Monoclinic Bi2Cr4O11 from first principles

The starting structure is that of Bi2Ti4O11 (C2/m), with Ti replaced by Cr.

Method
VASP relaxed the atoms and the lattice in PBE+U, with PBE PAW potentials (O, Cr_pv, Bi), a 520 eV cutoff, Gaussian smearing of 0.05 eV, U = 3.7 eV on Cr d and 6×6×6 k-points along the computed cell's own vectors. r2SCAN was run once at that geometry, with no U, from the same starting spins. Its potential for Cr has the 3p shell in the core. The spins are collinear and spin–orbit coupling is left out, so no moment has an orbital part. An atom's moment is the part within a sphere round it, so the atoms' moments needn't add up to the cell's. In a test, such moments on V to Ni lay typically 0.2 to 0.4 μB from measured ordered moments. In a test, a search of spin orders like the one below ended with antiparallel spins for three in four known antiferromagnets, and with parallel ones for seven in eight ferromagnets.

Computing times, on virtual CPUs of a shared server
Method | k-points | Work | Runs | Total CPU time
PBE+U (VASP) | 6×6×6 | 1 cell of 17 atoms, relaxed | 14 | 11 h
r2SCAN (VASP) | 6×6×6 | 1 cell of 17 atoms, fixed geometry | 1 | 66 min
A total includes any relaxation, mostly from another method's geometry, and further runs for band edges, spin states, other properties or references, whose cells and meshes can differ.

In a metal, r2SCAN tends to overstate moments. The PBE+U formation energy is against the pure elements, each relaxed by the same method but with no U on Cr. It includes the fitted corrections of Wang et al. (2021) that the Materials Project uses: −0.687 eV for each O and −1.999 eV for each Cr. In a test on known compounds, such values lay typically 0.05 eV per atom from measured enthalpies, and over 0.18 in one case of ten. It doesn't show whether the crystal is stable against other compounds.

Results
Property | Method and value
Net spin moment of the 17-atom cell | PBE+U gives 8.00 μB, r2SCAN gives 7.99 μB
Formation energy | PBE+U gives −1.872 eV/atom
Volume | PBE+U gives 11.88 Å³ per atom

In PBE+U the state given has parallel spins, and no gap or one of under 0.1 eV. Its spins started with sizes of 4 μB on Cr. The crystal was first relaxed from a start with parallel spins, and two other patterns of signs were then tried at that geometry. The first state is the one given. The nearest other had antiparallel spins that cancel, and lay 61 meV per atom of Cr above it. An order that wasn't tried may lie lower. The relaxation kept the symmetry of the atoms and their starting spins. Any distortions of under 0.02 Å were then averaged out.

Structure
The crystal is monoclinic, C2/m (No. 12), with a = 14.434 Å, b = 3.771 Å, c = 10.040 Å, β = 132.3°. These and the sites are of the conventional cell, and the computed one has 17 atoms.

Element | Site | Position | Spin moment in PBE+U (μB) | Spin moment in r2SCAN (μB)
O | 4i | 0.7082, 0, 0.0549 | −0.04 | −0.02
O | 4i | 0.6232, 0, 0.3523 | −0.26 | −0.21
O | 4i | 0.4333, 0, 0.3282 | −0.06 | −0.03
O | 4i | 0.1973, 0, 0.2427 | −0.15 | −0.09
O | 4i | 0.1480, 0, 0.5719 | −0.16 | −0.10
O | 2b | 0, 1/2, 0 | −0.21 | −0.13
Cr | 4i | 0.3791, 0, 0.4637 | 2.46 | 2.33
Cr | 4i | 0.6659, 0, 0.2193 | 2.30 | 2.11
Bi | 4i | 0.1038, 0, 0.8533 | 0.02 | 0.02